Cubic Ca3InPd4 from first principles

This crystal was modelled from CaPd (Pm-3m) by replacing 25% of the Ca by In in an ordered pattern.

How was it computed?
r2SCAN: meta-GGA DFT (VASP), gave the structure
PBEsol: plane-wave DFT (VASP), relaxed for itself

Computing times, on virtual CPUs of a shared Intel Xeon server
Method | k-points | One run
r2SCAN (VASP) | 7×7×7 | 3 min on 1 CPU
PBEsol (VASP) | 7×7×7 | 59 s on 1 CPU
mBEEF (VASP) | 7×7×7 | 4 min on 1 CPU
One run is the wall time to compute the 8-atom cell from scratch, at fixed geometry with those k-points, plus any analysis of its bands, orbitals and charges, which differs between methods.

r2SCAN: This metal's shear constants change too much with the k-mesh or smearing to give. The thermal expansion is from quasi-harmonic theory to first order, for the perfect crystal. Against 74 measured crystals, r2SCAN's mean coefficient was typically 10% off, and one time in ten 30% or more. PBEsol's was no worse, at 9% and 21%. The phonons were computed in supercells, with k-meshes of their own and a smearing of 0.3 eV. The learned potential's expansion is only a rough guide: typically 10% off PBEsol's, and at times a third or more. A metal's electrons add a small part, which the learned potential leaves out. The heat capacity is that of harmonic phonons and any free electrons at the static lattice, with the work of expansion. Against 65 measured crystals, the heat capacity in r2SCAN or PBEsol was typically 1.5% off, and one time in ten 5% or more.

What does the calculation predict?
Property | r2SCAN | PBEsol
Formation energy (eV/atom) | −0.669 | −0.621
Volume per atom (Å³) | 20.05 | 19.42
Mean linear thermal expansion coefficient at 300 K (10⁻⁶/K) | 20.9 | 19.7
Heat capacity at constant pressure at 300 K (J/(K·mol of atoms)) | 25.4 | 25.3

It has no band gap in r2SCAN, and the states at the Fermi level are mainly Pd d and Pd s.

What is known of its stability?
At 0 K, r2SCAN finds no imaginary vibration at the zone centre. Its r2SCAN energy of mixing from CaPd and InPd in the Pm-3m structure is −35 meV/atom.

Where are the atoms?
The crystal is cubic (Im-3m). Its primitive cell in POSCAR format:
Ca3InPd4
1.0
3.4229 3.4229 3.4229
-3.4229 3.4229 -3.4229
-3.4229 3.4229 3.4229
In Ca Pd
1 3 4
Direct
0 0 0
0 0.5 0.5
0.5 0 0.5
0.5 0.5 0
0.5 0 0
0.5 0.5 0.5
0 0 0.5
0 0.5 0